Relaxed structures: Ti3V3C5N

In Ti3V3C5N, every Ti atom was replaced by Zr, Nb or Hf. Each began in the structure of Ti3V3C5N, and the atoms and the lattice relaxed within its symmetry.

Ti3V3C5N (P4/mmm), relaxed in PBEsol:
{"group": "P4/mmm", "cell": {"a": 2.968, "c": 12.547}, "sites": [["C", "1a", 0, 0, 0], ["C", "2g", 0, 0, 0.3343], ["C", "2h", 0.5, 0.5, 0.1673], ["N", "1d", 0.5, 0.5, 0.5], ["Ti", "1c", 0.5, 0.5, 0], ["Ti", "2h", 0.5, 0.5, 0.3355], ["V", "1b", 0, 0, 0.5], ["V", "2g", 0, 0, 0.1671]]}

Ti3V3C5N (P4/mmm), relaxed in r2SCAN+D3(BJ):
{"group": "P4/mmm", "cell": {"a": 2.978, "c": 12.584}, "sites": [["C", "1a", 0, 0, 0], ["C", "2g", 0, 0, 0.3344], ["C", "2h", 0.5, 0.5, 0.1674], ["N", "1d", 0.5, 0.5, 0.5], ["Ti", "1c", 0.5, 0.5, 0], ["Ti", "2h", 0.5, 0.5, 0.3353], ["V", "1b", 0, 0, 0.5], ["V", "2g", 0, 0, 0.1672]]}

Ti3V3C5N (P4/mmm), relaxed in HSE06:
{"group": "P4/mmm", "cell": {"a": 2.969, "c": 12.542}, "sites": [["C", "1a", 0, 0, 0], ["C", "2g", 0, 0, 0.3342], ["C", "2h", 0.5, 0.5, 0.1676], ["N", "1d", 0.5, 0.5, 0.5], ["Ti", "1c", 0.5, 0.5, 0], ["Ti", "2h", 0.5, 0.5, 0.3359], ["V", "1b", 0, 0, 0.5], ["V", "2g", 0, 0, 0.1676]]}

Ti3V3C5N (P4/mmm), relaxed in HSE12:
{"group": "P4/mmm", "cell": {"a": 2.963, "c": 12.514}, "sites": [["C", "1a", 0, 0, 0], ["C", "2g", 0, 0, 0.3342], ["C", "2h", 0.5, 0.5, 0.1676], ["N", "1d", 0.5, 0.5, 0.5], ["Ti", "1c", 0.5, 0.5, 0], ["Ti", "2h", 0.5, 0.5, 0.336], ["V", "1b", 0, 0, 0.5], ["V", "2g", 0, 0, 0.1678]]}

Zr3V3C5N (P4/mmm), spin-polarized, relaxed in PBEsol:
{"group": "P4/mmm", "cell": {"a": 3.144, "c": 13.096}, "sites": [["C", "1a", 0, 0, 0], ["C", "2g", 0, 0, 0.335], ["C", "2h", 0.5, 0.5, 0.1674], ["N", "1d", 0.5, 0.5, 0.5], ["V", "1b", 0, 0, 0.5], ["V", "2g", 0, 0, 0.1672], ["Zr", "1c", 0.5, 0.5, 0], ["Zr", "2h", 0.5, 0.5, 0.3358]]}

Zr3V3C5N (P4/mmm), spin-polarized, relaxed in r2SCAN+D3(BJ):
{"group": "P4/mmm", "cell": {"a": 3.172, "c": 13.158}, "sites": [["C", "1a", 0, 0, 0], ["C", "2g", 0, 0, 0.3358], ["C", "2h", 0.5, 0.5, 0.1672], ["N", "1d", 0.5, 0.5, 0.5], ["V", "1b", 0, 0, 0.5], ["V", "2g", 0, 0, 0.1658], ["Zr", "1c", 0.5, 0.5, 0], ["Zr", "2h", 0.5, 0.5, 0.3356]]}

Zr3V3C5N (P4/mmm), spin-polarized, relaxed in HSE06 (doubtful):
{"group": "P4/mmm", "cell": {"a": 3.163, "c": 13.247}, "sites": [["C", "1a", 0, 0, 0], ["C", "2g", 0, 0, 0.3425], ["C", "2h", 0.5, 0.5, 0.1687], ["N", "1d", 0.5, 0.5, 0.5], ["V", "1b", 0, 0, 0.5], ["V", "2g", 0, 0, 0.1685], ["Zr", "1c", 0.5, 0.5, 0], ["Zr", "2h", 0.5, 0.5, 0.3371]]}

Zr3V3C5N (P4/mmm), spin-polarized, relaxed in HSE12 (doubtful):
{"group": "P4/mmm", "cell": {"a": 3.16, "c": 13.315}, "sites": [["C", "1a", 0, 0, 0], ["C", "2g", 0, 0, 0.3452], ["C", "2h", 0.5, 0.5, 0.1696], ["N", "1d", 0.5, 0.5, 0.5], ["V", "1b", 0, 0, 0.5], ["V", "2g", 0, 0, 0.1705], ["Zr", "1c", 0.5, 0.5, 0], ["Zr", "2h", 0.5, 0.5, 0.3379]]}

Nb3V3C5N (P4/mmm), relaxed in PBEsol:
{"group": "P4/mmm", "cell": {"a": 3.051, "c": 12.847}, "sites": [["C", "1a", 0, 0, 0], ["C", "2g", 0, 0, 0.334], ["C", "2h", 0.5, 0.5, 0.1674], ["N", "1d", 0.5, 0.5, 0.5], ["Nb", "1c", 0.5, 0.5, 0], ["Nb", "2h", 0.5, 0.5, 0.3339], ["V", "1b", 0, 0, 0.5], ["V", "2g", 0, 0, 0.1688]]}

Nb3V3C5N (P4/mmm), relaxed in r2SCAN+D3(BJ):
{"group": "P4/mmm", "cell": {"a": 3.06, "c": 12.894}, "sites": [["C", "1a", 0, 0, 0], ["C", "2g", 0, 0, 0.3345], ["C", "2h", 0.5, 0.5, 0.1674], ["N", "1d", 0.5, 0.5, 0.5], ["Nb", "1c", 0.5, 0.5, 0], ["Nb", "2h", 0.5, 0.5, 0.3334], ["V", "1b", 0, 0, 0.5], ["V", "2g", 0, 0, 0.1693]]}

Nb3V3C5N (P4/mmm), relaxed in HSE06:
{"group": "P4/mmm", "cell": {"a": 3.046, "c": 12.859}, "sites": [["C", "1a", 0, 0, 0], ["C", "2g", 0, 0, 0.3341], ["C", "2h", 0.5, 0.5, 0.1674], ["N", "1d", 0.5, 0.5, 0.5], ["Nb", "1c", 0.5, 0.5, 0], ["Nb", "2h", 0.5, 0.5, 0.3339], ["V", "1b", 0, 0, 0.5], ["V", "2g", 0, 0, 0.1697]]}

Hf3V3C5N (P4/mmm), spin-polarized, relaxed in PBEsol:
{"group": "P4/mmm", "cell": {"a": 3.117, "c": 13.01}, "sites": [["C", "1a", 0, 0, 0], ["C", "2g", 0, 0, 0.3353], ["C", "2h", 0.5, 0.5, 0.1673], ["Hf", "1c", 0.5, 0.5, 0], ["Hf", "2h", 0.5, 0.5, 0.3357], ["N", "1d", 0.5, 0.5, 0.5], ["V", "1b", 0, 0, 0.5], ["V", "2g", 0, 0, 0.167]]}

Hf3V3C5N (P4/mmm), spin-polarized, relaxed in r2SCAN+D3(BJ):
{"group": "P4/mmm", "cell": {"a": 3.142, "c": 13.058}, "sites": [["C", "1a", 0, 0, 0], ["C", "2g", 0, 0, 0.3356], ["C", "2h", 0.5, 0.5, 0.1672], ["Hf", "1c", 0.5, 0.5, 0], ["Hf", "2h", 0.5, 0.5, 0.3356], ["N", "1d", 0.5, 0.5, 0.5], ["V", "1b", 0, 0, 0.5], ["V", "2g", 0, 0, 0.1657]]}

Hf3V3C5N (P4/mmm), spin-polarized, relaxed in HSE06 (doubtful):
{"group": "P4/mmm", "cell": {"a": 3.142, "c": 13.179}, "sites": [["C", "1a", 0, 0, 0], ["C", "2g", 0, 0, 0.3415], ["C", "2h", 0.5, 0.5, 0.1687], ["Hf", "1c", 0.5, 0.5, 0], ["Hf", "2h", 0.5, 0.5, 0.337], ["N", "1d", 0.5, 0.5, 0.5], ["V", "1b", 0, 0, 0.5], ["V", "2g", 0, 0, 0.1689]]}

Hf3V3C5N (P4/mmm), spin-polarized, relaxed in HSE12 (doubtful):
{"group": "P4/mmm", "cell": {"a": 3.14, "c": 13.245}, "sites": [["C", "1a", 0, 0, 0], ["C", "2g", 0, 0, 0.3448], ["C", "2h", 0.5, 0.5, 0.1697], ["Hf", "1c", 0.5, 0.5, 0], ["Hf", "2h", 0.5, 0.5, 0.3376], ["N", "1d", 0.5, 0.5, 0.5], ["V", "1b", 0, 0, 0.5], ["V", "2g", 0, 0, 0.1706]]}

Zr3V3C5N (P4/mmm), held on the lattice of Ti3V3C5N, relaxed in r2SCAN:
{"group": "P4/mmm", "cell": {"a": 2.99, "c": 12.637}, "sites": [["C", "1a", 0, 0, 0], ["C", "2g", 0, 0, 0.3342], ["C", "2h", 0.5, 0.5, 0.1671], ["N", "1d", 0.5, 0.5, 0.5], ["V", "1b", 0, 0, 0.5], ["V", "2g", 0, 0, 0.1673], ["Zr", "1c", 0.5, 0.5, 0], ["Zr", "2h", 0.5, 0.5, 0.3352]]}

Zr3V3C5N (P4/mmm), held on the lattice of Ti3V3C5N, relaxed in PBEsol:
{"group": "P4/mmm", "cell": {"a": 2.968, "c": 12.547}, "sites": [["C", "1a", 0, 0, 0], ["C", "2g", 0, 0, 0.3338], ["C", "2h", 0.5, 0.5, 0.167], ["N", "1d", 0.5, 0.5, 0.5], ["V", "1b", 0, 0, 0.5], ["V", "2g", 0, 0, 0.1673], ["Zr", "1c", 0.5, 0.5, 0], ["Zr", "2h", 0.5, 0.5, 0.3353]]}

Zr3V3C5N (P4/mmm), held on the lattice of Ti3V3C5N, relaxed in r2SCAN+D3(BJ):
{"group": "P4/mmm", "cell": {"a": 2.978, "c": 12.584}, "sites": [["C", "1a", 0, 0, 0], ["C", "2g", 0, 0, 0.3342], ["C", "2h", 0.5, 0.5, 0.1671], ["N", "1d", 0.5, 0.5, 0.5], ["V", "1b", 0, 0, 0.5], ["V", "2g", 0, 0, 0.1673], ["Zr", "1c", 0.5, 0.5, 0], ["Zr", "2h", 0.5, 0.5, 0.3351]]}

Zr3V3C5N (P4/mmm), held on the lattice of Ti3V3C5N, relaxed in HSE06:
{"group": "P4/mmm", "cell": {"a": 2.969, "c": 12.543}, "sites": [["C", "1a", 0, 0, 0], ["C", "2g", 0, 0, 0.3332], ["C", "2h", 0.5, 0.5, 0.1672], ["N", "1d", 0.5, 0.5, 0.5], ["V", "1b", 0, 0, 0.5], ["V", "2g", 0, 0, 0.1677], ["Zr", "1c", 0.5, 0.5, 0], ["Zr", "2h", 0.5, 0.5, 0.3356]]}

Zr3V3C5N (P4/mmm), held on the lattice of Ti3V3C5N, relaxed in HSE12:
{"group": "P4/mmm", "cell": {"a": 2.963, "c": 12.514}, "sites": [["C", "1a", 0, 0, 0], ["C", "2g", 0, 0, 0.3327], ["C", "2h", 0.5, 0.5, 0.1672], ["N", "1d", 0.5, 0.5, 0.5], ["V", "1b", 0, 0, 0.5], ["V", "2g", 0, 0, 0.1679], ["Zr", "1c", 0.5, 0.5, 0], ["Zr", "2h", 0.5, 0.5, 0.3358]]}
